Relaxed structures: In4GaP2Sb3

One point defect at a time was put into In4GaP2Sb3: In-on-P antisite (next to 1 Ga and 3 In); P vacancy (next to 4 In); H interstitial. The perfect cell has 30 atoms. Its lattice was held, and the atoms relaxed.

In4GaP2Sb3 (Cm), relaxed in PBE (VASP):
{"group": "Cm", "cell": {"a": 7.692, "b": 4.441, "c": 18.337, "beta": 98.04}, "sites": [["Ga", "2a", 0.4072, 0, 0.2212], ["In", "2a", 0.0051, 0, 0.0158], ["In", "2a", 0.0988, 0.5, 0.7964], ["In", "2a", 0.1918, 0, 0.5757], ["In", "2a", 0.2976, 0.5, 0.3927], ["P", "2a", 0.3451, 0.5, 0.5358], ["P", "2a", 0.451, 0, 0.3525], ["Sb", "2a", 0.0576, 0, 0.1723], ["Sb", "2a", 0.1508, 0.5, 0.9529], ["Sb", "2a", 0.2449, 0, 0.7346]]}

A neutral In-on-P antisite (next to 1 Ga and 3 In) in In4GaP2Sb3 (Cm), 30-atom cell, relaxed in PBE (VASP):
30
Lattice="0 7.692 0 6.6615 3.846 0 -2.2205 -1.282 -18.1565" pbc="T T T"
In 0.016 2.573 -17.907
In 2.199 6.428 -17.901
In 4.445 10.228 -17.901
Sb 0.046 2.59 -15.057
Sb 2.185 6.434 -15.05
Sb 4.444 10.213 -15.05
Ga 4.449 5.133 -14.448
Ga 2.221 1.285 -14.086
Ga 0.003 5.127 -14.086
P 2.212 1.282 -11.716
P -0.004 5.121 -11.716
In 4.436 5.125 -11.73
In 2.105 3.779 -11.006
In 0.103 7.621 -11.014
In 4.431 7.817 -11.014
P 2.209 3.839 -8.388
P 0.019 7.685 -8.392
P 4.444 7.712 -8.392
In -0.006 2.561 -7.688
In 4.444 2.574 -7.687
In 2.231 6.407 -7.687
Sb -0.011 2.558 -4.801
Sb 4.443 2.573 -4.796
Sb 2.23 6.407 -4.796
In 2.219 1.283 -3.709
In 0 5.126 -3.709
In 4.441 5.128 -3.676
Sb 2.199 1.293 -0.861
Sb -0.001 5.104 -0.861
Sb 4.465 5.142 -0.841

A neutral P vacancy (next to 4 In) in In4GaP2Sb3 (Cm), 30-atom cell, relaxed in PBE (VASP):
29
Lattice="0 7.692 0 6.6615 3.846 0 -2.2205 -1.282 -18.1565" pbc="T T T"
In 2.202 6.414 -17.867
In 0.024 2.566 -17.85
In 4.442 2.605 -17.85
Sb 0.072 2.585 -14.98
Sb 4.483 2.638 -14.98
Sb 2.252 6.443 -15
Ga 0.019 5.153 -14.103
Ga 4.489 5.22 -14.049
Ga 2.311 8.991 -14.049
P 0.07 5.183 -11.715
P 4.518 5.234 -11.652
P 2.338 9.009 -11.652
In 2.29 3.919 -10.99
In 0.086 7.737 -10.99
In 4.602 7.799 -10.595
P -0.105 0.01 -8.415
P 2.164 3.772 -8.415
In -0.268 2.66 -7.996
In 4.377 9.997 -7.996
In 1.706 6.127 -7.498
Sb -0.079 2.588 -4.995
Sb 4.41 10.197 -4.995
Sb 2.157 6.388 -4.704
In 2.159 1.359 -3.782
In 4.464 5.057 -3.782
In -0.128 5.068 -3.67
Sb 2.211 1.305 -0.894
Sb 4.444 5.13 -0.894
Sb -0.003 5.141 -0.814

A neutral H interstitial in In4GaP2Sb3 (Cm), 30-atom cell, relaxed in PBE (VASP):
31
Lattice="0 7.692 0 6.6615 3.846 0 -2.2205 -1.282 -18.1565" pbc="T T T"
In -0.015 2.573 -17.855
In 4.441 10.238 -17.855
In 2.236 6.419 -17.842
Sb -0.054 2.59 -15.01
Sb 2.268 6.437 -15.001
Sb 4.437 10.196 -15.01
Ga 2.161 1.314 -14.159
Ga 4.439 5.06 -14.159
Ga 0.052 5.158 -14.163
P 0.054 5.159 -11.755
In 4.437 7.69 -11.82
P 2.161 1.314 -11.75
P 4.438 5.06 -11.75
In 2.217 3.845 -10.97
In -0.002 7.689 -10.97
H 4.454 7.699 -9.49
P 2.22 3.848 -8.372
P 0.001 7.691 -8.372
P 4.446 7.695 -8.055
In 0.071 2.522 -7.559
In 4.44 2.646 -7.559
In 2.158 6.374 -7.562
Sb 0.01 2.55 -4.71
Sb 4.434 2.58 -4.71
Sb 2.222 6.411 -4.713
In -0.003 5.126 -3.649
In 4.442 5.135 -3.604
In 2.227 8.972 -3.604
Sb -0.004 5.126 -0.821
Sb 4.442 5.133 -0.77
Sb 2.225 8.972 -0.77
